Orthorhombic Hf2Ti4SiGeO16 from first principles

Hf2Ti4SiGeO16 was built from HfTi2GeO8 (C222; itself made from TiO2 by substitution) by replacing 50% of the Ge by Si in an ordered pattern.

Method
PBEsol: plane-wave DFT (VASP), gave the structure
HSE06: hybrid DFT (VASP), at the PBEsol geometry
MACE-MPA-0: machine-learned potential, relaxed for itself

Computing times, on virtual CPUs of a shared server
Method | k-points | One run
PBEsol (VASP) | 4×4×4 | 2.8 min on 6 CPUs
revTPSS (VASP) | 4×4×4 | 5.5 min on 6 CPUs
HSE06 (VASP) | 2×2×2 | 11 min on 8 CPUs
MACE-MPA-0 | n/a | 1 s on 1 CPU
One run is the wall time to compute the 24-atom cell from scratch, at fixed geometry with those k-points, plus any analysis of its bands, orbitals and charges, which differs between methods.

Structure
The crystal is orthorhombic, I222 (No. 23), with a = 5.326 Å, b = 9.691 Å, c = 10.682 Å. Its sites are O 8k (0.233, 0.037, 0.3845), 8k (0.757, 0.047, 0.1184), 4h (0, 0.190, 1/2), 4g (0, 0.206, 0), 8k (0.488, 0.211, 0.2479); Ti 8k (0.246, 0.247, 0.3784); Si 2c (0, 0, 1/2); Ge 2a (0, 0, 0); Hf 4j (0, 1/2, 0.2460). Hf has 6 O at 2.02 to 2.05 Å; Ti has 6 O at 1.93 to 2.04 Å; Si has 6 O at 1.79 to 1.84 Å.

Properties
Band gap (eV): PBEsol gives 2.30, HSE06 gives 3.89
Formation energy (eV/atom): PBEsol gives −3.013, MACE-MPA-0 gives −3.072
Volume per atom (Å³): PBEsol gives 11.49, MACE-MPA-0 gives 11.84
Bulk modulus (GPa): MACE-MPA-0 gives 176

In PBEsol the gap is nearly direct in this ordered cell; the valence edge is mainly O p; the conduction edge is mainly Ti d.

Stability
At 0 K, MACE-MPA-0 finds no imaginary vibration in a supercell of 48 atoms.